Relaxed structures: Sn2GeSiO8

In Sn2GeSiO8, one Sn atom in 8 (site 1 of 2) was replaced by Al, In or Sb. All runs used one cell of 48 atoms, in which the atoms and the lattice relaxed.

Al substituting for Sn (site 1 of 2) in Sn2GeSiO8 (Imm2), 1 in 8, relaxed in PBEsol:
{"group": "Fmm2", "cell": {"a": 12.795, "b": 12.876, "c": 11.921}, "sites": [["Al", "4a", 0, 0, 0.8779], ["Ge", "4a", 0, 0, 0.1198], ["Ge", "4a", 0, 0, 0.6278], ["Ge", "8b", 0.25, 0.25, 0.3735], ["O", "8c", 0, 0.0928, 0.0004], ["O", "8c", 0, 0.0966, 0.5094], ["O", "8c", 0, 0.0967, 0.7513], ["O", "8c", 0, 0.1, 0.2399], ["O", "8d", 0.1497, 0, 0.8901], ["O", "8d", 0.1551, 0, 0.6099], ["O", "8d", 0.1562, 0, 0.1113], ["O", "8d", 0.1601, 0, 0.3899], ["O", "16e", 0.0924, 0.2472, 0.6404], ["O", "16e", 0.095, 0.2491, 0.3607], ["O", "16e", 0.2479, 0.15, 0.9915], ["O", "16e", 0.2496, 0.154, 0.2585], ["Si", "8c", 0, 0.242, 0.7497], ["Si", "8d", 0.2457, 0, 0.9967], ["Sn", "4a", 0, 0, 0.374], ["Sn", "8b", 0.25, 0.25, 0.1247], ["Sn", "8c", 0, 0.2473, 0.9999], ["Sn", "8d", 0.2446, 0, 0.7515]]}

In substituting for Sn (site 1 of 2) in Sn2GeSiO8 (Imm2), 1 in 8, relaxed in PBEsol:
{"group": "Fmm2", "cell": {"a": 12.935, "b": 12.937, "c": 12.029}, "sites": [["Ge", "4a", 0, 0, 0.1243], ["Ge", "4a", 0, 0, 0.623], ["Ge", "8b", 0.25, 0.25, 0.3739], ["In", "4a", 0, 0, 0.875], ["O", "8c", 0, 0.0964, 0.5075], ["O", "8c", 0, 0.097, 0.0138], ["O", "8c", 0, 0.1002, 0.2422], ["O", "8c", 0, 0.1017, 0.7371], ["O", "8d", 0.1551, 0, 0.6107], ["O", "8d", 0.1559, 0, 0.39], ["O", "8d", 0.1581, 0, 0.1111], ["O", "8d", 0.1614, 0, 0.8921], ["O", "16e", 0.0929, 0.2497, 0.6395], ["O", "16e", 0.094, 0.2479, 0.8601], ["O", "16e", 0.2479, 0.1508, 0.4921], ["O", "16e", 0.2491, 0.1544, 0.259], ["Si", "8c", 0, 0.2443, 0.7472], ["Si", "8d", 0.2487, 0, 0.4983], ["Sn", "4a", 0, 0, 0.374], ["Sn", "8b", 0.25, 0.25, 0.1252], ["Sn", "8c", 0, 0.2491, 0.9997], ["Sn", "8d", 0.2492, 0, 0.7514]]}

Sb substituting for Sn (site 1 of 2) in Sn2GeSiO8 (Imm2), 1 in 8, relaxed in PBEsol:
{"group": "Fmm2", "cell": {"a": 12.889, "b": 13.011, "c": 12.045}, "sites": [["Ge", "4a", 0, 0, 0.1235], ["Ge", "4a", 0, 0, 0.624], ["Ge", "8b", 0.25, 0.25, 0.3737], ["O", "8c", 0, 0.0952, 0.0047], ["O", "8c", 0, 0.0958, 0.5097], ["O", "8c", 0, 0.0983, 0.7447], ["O", "8c", 0, 0.0989, 0.2426], ["O", "8d", 0.1543, 0, 0.11], ["O", "8d", 0.1554, 0, 0.889], ["O", "8d", 0.1566, 0, 0.6103], ["O", "8d", 0.1587, 0, 0.3903], ["O", "16e", 0.0918, 0.2486, 0.1406], ["O", "16e", 0.0941, 0.2477, 0.3605], ["O", "16e", 0.2487, 0.15, 0.9922], ["O", "16e", 0.2488, 0.1538, 0.7585], ["Sb", "4a", 0, 0, 0.874], ["Si", "8c", 0, 0.2426, 0.2492], ["Si", "8d", 0.2499, 0, 0.4991], ["Sn", "4a", 0, 0, 0.3766], ["Sn", "8b", 0.25, 0.25, 0.125], ["Sn", "8c", 0, 0.2491, 0.5001], ["Sn", "8d", 0.2491, 0, 0.2492]]}
